Orthorhombic MnFePBr from first principles

The starting structure is that of FeSe (P4/nmm), with half of the Fe replaced by Mn and Se replaced by equal parts of P and Br in one ordered arrangement.

We optimised the atoms and lattice with plane-wave rVV10 in the DFT code, keeping the symmetry. We then ran r2SCAN+rVV10 on the result.

Computing times, on virtual CPUs of a shared Intel Xeon (Granite Rapids) server
Method | k-points | One run
rVV10 | 12×11×7 | 78 s on 6 CPUs
r2SCAN+rVV10 | 12×11×7 | 2.3 min on 4 CPUs
One run is the wall time to compute the 4-atom cell from scratch, at fixed geometry with those k-points, plus any analysis of its bands, orbitals and charges, which differs between methods.

The density of states is a broadened average over interpolated bands, and can be 20% or more from the value at the Fermi level itself. The formation energy's elemental references include the Br2 molecule, antiferromagnetic fcc Mn and orthorhombic P. The Fermi velocity is from interpolated bands, which at times puts it 10 to 20% too low. Bulk MnFePBr was computed with parallel spins. At its relaxed geometry under rVV10, the lower of two antiparallel starts ends within 15 meV per magnetic atom, so the true order is left open. The geometry comes from the rVV10 functional, which tends to make lattice constants too large, by up to about 3%.

data_MnFePBr
_symmetry_space_group_name_H-M 'Pmm2'
_symmetry_Int_Tables_number 25
_cell_length_a 3.352
_cell_length_b 3.795
_cell_length_c 5.849
_cell_angle_alpha 90
_cell_angle_beta 90
_cell_angle_gamma 90
loop_
_atom_site_label
_atom_site_fract_x
_atom_site_fract_y
_atom_site_fract_z
P1 0 0.5 0.7431
Mn1 0 0 0.9598
Fe1 0.5 0.5 0.005
Br1 0.5 0 0.2921

Formation energy (eV/atom): rVV10 gives −0.113
Spin moment per atom (μB): rVV10 gives 0.97, r2SCAN+rVV10 gives 1.41
Volume per atom (Å³): rVV10 gives 18.60
Bulk modulus (GPa): rVV10 gives 43
Density of states at E_F (states/eV per atom): rVV10 gives 0.65, r2SCAN+rVV10 gives 0.72
Shear modulus (GPa): rVV10 gives 22
Highest phonon at Γ (cm⁻¹): rVV10 gives 367
Mean Fermi velocity (10⁵ m/s): rVV10 gives 2.8, r2SCAN+rVV10 gives 2.3

It has no band gap in rVV10, and the states at the Fermi level are mainly Fe d and Mn d.

At 0 K, rVV10 finds no imaginary vibration at the zone centre.